Relaxed structures: Cd3Zn3Se5Te

In Cd3Zn3Se5Te, every Cd atom was replaced by Mg or Sn. Each began in the structure of Cd3Zn3Se5Te, and the atoms and the lattice relaxed within its symmetry.

Cd3Zn3Se5Te (P3m1), relaxed in SCAN (GPAW):
{"group": "P3m1", "cell": {"a": 4.191, "c": 20.782}, "sites": [["Cd", "1b", "1/3", "2/3", 0.01], ["Cd", "1b", "1/3", "2/3", 0.6647], ["Cd", "1c", "2/3", "1/3", 0.4897], ["Se", "1b", "1/3", "2/3", 0.1369], ["Se", "1b", "1/3", "2/3", 0.4421], ["Se", "1c", "2/3", "1/3", 0.2898], ["Se", "1c", "2/3", "1/3", 0.6162], ["Se", "1c", "2/3", "1/3", 0.962], ["Te", "1b", "1/3", "2/3", 0.7993], ["Zn", "1b", "1/3", "2/3", 0.3245], ["Zn", "1c", "2/3", "1/3", 0.1719], ["Zn", "1c", "2/3", "1/3", 0.8446]]}

Mg3Zn3Se5Te (P3m1), relaxed in r2SCAN (VASP):
{"group": "P3m1", "cell": {"a": 4.16, "c": 20.405}, "sites": [["Mg", "1b", "1/3", "2/3", 0.0067], ["Mg", "1b", "1/3", "2/3", 0.6589], ["Mg", "1c", "2/3", "1/3", 0.4906], ["Se", "1b", "1/3", "2/3", 0.1335], ["Se", "1b", "1/3", "2/3", 0.449], ["Se", "1c", "2/3", "1/3", 0.2916], ["Se", "1c", "2/3", "1/3", 0.6167], ["Se", "1c", "2/3", "1/3", 0.9652], ["Te", "1b", "1/3", "2/3", 0.7961], ["Zn", "1b", "1/3", "2/3", 0.3283], ["Zn", "1c", "2/3", "1/3", 0.1704], ["Zn", "1c", "2/3", "1/3", 0.8449]]}

Mg3Zn3Se5Te (P3m1), relaxed in PBEsol (GPAW):
{"group": "P3m1", "cell": {"a": 4.141, "c": 20.365}, "sites": [["Mg", "1b", "1/3", "2/3", 0.0074], ["Mg", "1b", "1/3", "2/3", 0.6598], ["Mg", "1c", "2/3", "1/3", 0.49], ["Se", "1b", "1/3", "2/3", 0.1344], ["Se", "1b", "1/3", "2/3", 0.4474], ["Se", "1c", "2/3", "1/3", 0.2913], ["Se", "1c", "2/3", "1/3", 0.6164], ["Se", "1c", "2/3", "1/3", 0.9648], ["Te", "1b", "1/3", "2/3", 0.797], ["Zn", "1b", "1/3", "2/3", 0.3272], ["Zn", "1c", "2/3", "1/3", 0.1708], ["Zn", "1c", "2/3", "1/3", 0.8452]]}

Sn3Zn3Se5Te (P3m1), unstable to distortion according to a learned potential, relaxed in r2SCAN (VASP):
{"group": "P3m1", "cell": {"a": 4.058, "c": 25.864}, "sites": [["Se", "1b", "1/3", "2/3", 0.1567], ["Se", "1b", "1/3", "2/3", 0.4102], ["Se", "1c", "2/3", "1/3", 0.2846], ["Se", "1c", "2/3", "1/3", 0.611], ["Se", "1c", "2/3", "1/3", 0.9601], ["Sn", "1b", "1/3", "2/3", 0.0187], ["Sn", "1b", "1/3", "2/3", 0.6689], ["Sn", "1c", "2/3", "1/3", 0.4683], ["Te", "1b", "1/3", "2/3", 0.8222], ["Zn", "1b", "1/3", "2/3", 0.3077], ["Zn", "1c", "2/3", "1/3", 0.1826], ["Zn", "1c", "2/3", "1/3", 0.8607]]}

Sn3Zn3Se5Te (P3m1), unstable to distortion according to a learned potential, relaxed in PBEsol (GPAW):
{"group": "P3m1", "cell": {"a": 4.038, "c": 24.84}, "sites": [["Se", "1b", "1/3", "2/3", 0.1533], ["Se", "1b", "1/3", "2/3", 0.4143], ["Se", "1c", "2/3", "1/3", 0.2848], ["Se", "1c", "2/3", "1/3", 0.6097], ["Se", "1c", "2/3", "1/3", 0.9579], ["Sn", "1b", "1/3", "2/3", 0.0195], ["Sn", "1b", "1/3", "2/3", 0.6705], ["Sn", "1c", "2/3", "1/3", 0.4751], ["Te", "1b", "1/3", "2/3", 0.8163], ["Zn", "1b", "1/3", "2/3", 0.311], ["Zn", "1c", "2/3", "1/3", 0.1819], ["Zn", "1c", "2/3", "1/3", 0.8575]]}

Sn3Zn3Se5Te (P3m1), unstable to distortion according to a learned potential, relaxed in SCAN (GPAW):
{"group": "P3m1", "cell": {"a": 4.05, "c": 25.255}, "sites": [["Se", "1b", "1/3", "2/3", 0.155], ["Se", "1b", "1/3", "2/3", 0.4129], ["Se", "1c", "2/3", "1/3", 0.2849], ["Se", "1c", "2/3", "1/3", 0.6104], ["Se", "1c", "2/3", "1/3", 0.9585], ["Sn", "1b", "1/3", "2/3", 0.0189], ["Sn", "1b", "1/3", "2/3", 0.6702], ["Sn", "1c", "2/3", "1/3", 0.4727], ["Te", "1b", "1/3", "2/3", 0.819], ["Zn", "1b", "1/3", "2/3", 0.3093], ["Zn", "1c", "2/3", "1/3", 0.1819], ["Zn", "1c", "2/3", "1/3", 0.8581]]}

Mg3Zn3Se5Te (P3m1), held on the lattice of Cd3Zn3Se5Te, relaxed in r2SCAN (VASP):
{"group": "P3m1", "cell": {"a": 4.214, "c": 20.874}, "sites": [["Mg", "1b", "1/3", "2/3", 0.0069], ["Mg", "1b", "1/3", "2/3", 0.6593], ["Mg", "1c", "2/3", "1/3", 0.4903], ["Se", "1b", "1/3", "2/3", 0.1333], ["Se", "1b", "1/3", "2/3", 0.4481], ["Se", "1c", "2/3", "1/3", 0.2911], ["Se", "1c", "2/3", "1/3", 0.6163], ["Se", "1c", "2/3", "1/3", 0.965], ["Te", "1b", "1/3", "2/3", 0.7968], ["Zn", "1b", "1/3", "2/3", 0.3281], ["Zn", "1c", "2/3", "1/3", 0.1709], ["Zn", "1c", "2/3", "1/3", 0.8456]]}

Mg3Zn3Se5Te (P3m1), held on the lattice of Cd3Zn3Se5Te, relaxed in PBEsol (GPAW):
{"group": "P3m1", "cell": {"a": 4.178, "c": 20.673}, "sites": [["Mg", "1b", "1/3", "2/3", 0.0075], ["Mg", "1b", "1/3", "2/3", 0.66], ["Mg", "1c", "2/3", "1/3", 0.4899], ["Se", "1b", "1/3", "2/3", 0.1343], ["Se", "1b", "1/3", "2/3", 0.447], ["Se", "1c", "2/3", "1/3", 0.2911], ["Se", "1c", "2/3", "1/3", 0.6162], ["Se", "1c", "2/3", "1/3", 0.9645], ["Te", "1b", "1/3", "2/3", 0.7974], ["Zn", "1b", "1/3", "2/3", 0.3274], ["Zn", "1c", "2/3", "1/3", 0.1712], ["Zn", "1c", "2/3", "1/3", 0.8454]]}
